Computed properties of Li4Na2HgPb (P4/mmm)

This crystal was modelled from Li2CdPb (Fm-3m) by replacing Cd by Na, then replacing 50% of the Pb by Hg in an ordered pattern.

GPAW relaxed the cell in PBEsol, with GPAW's PBE PAW data sets, plane waves to 550 eV, Gaussian smearing of 0.1 eV. A copy was also relaxed with the machine-learned potential PET-OMAD-S and SCAN (VASP).

Computing times, on virtual CPUs of a shared server
Method | k-points | One run
PBEsol (GPAW) | 8×8×6 | 3.5 min on 4 CPUs
SCAN (VASP) | 8×8×6 | not given
PET-OMAD-S | n/a | under 1 s on 1 CPU
One run is the wall time to compute the 8-atom cell from scratch, at fixed geometry with those k-points, plus any analysis of its bands, orbitals and charges, which differs between methods.

The density of states is a broadened average over interpolated bands, and can be 20% or more from the value at the Fermi level itself. The k-mesh alone can make changes of about 3% in the density of states, so its trend here is hardly resolved.

Property | Method and value
Formation energy (eV/atom) | PBEsol gives −0.243, PET-OMAD-S gives −0.251, SCAN gives −0.328
Volume per atom (Å³) | PBEsol gives 20.66, PET-OMAD-S gives 20.41, SCAN gives 20.30
Bulk modulus (GPa) | PET-OMAD-S gives 21
Density of states at E_F (states/eV per atom) | PBEsol gives 0.42, SCAN gives 0.44
Shear modulus (GPa) | PET-OMAD-S gives 10
Debye temperature from elasticity (K) | PET-OMAD-S gives 173
Highest phonon at Γ (cm⁻¹) | PET-OMAD-S gives 301

It has no band gap in PBEsol.

At 0 K, local-orbital BLYP in the program SIESTA finds no imaginary vibration at the zone centre.

data_Li4Na2HgPb
_symmetry_space_group_name_H-M 'P4/mmm'
_symmetry_Int_Tables_number 123
_cell_length_a 4.971
_cell_length_b 4.971
_cell_length_c 6.686
_cell_angle_alpha 90
_cell_angle_beta 90
_cell_angle_gamma 90
loop_
_atom_site_label
_atom_site_fract_x
_atom_site_fract_y
_atom_site_fract_z
Li1 0 0.5 0.2447
Na1 0 0 0
Na2 0.5 0.5 0.5
Hg1 0 0 0.5
Pb1 0.5 0.5 0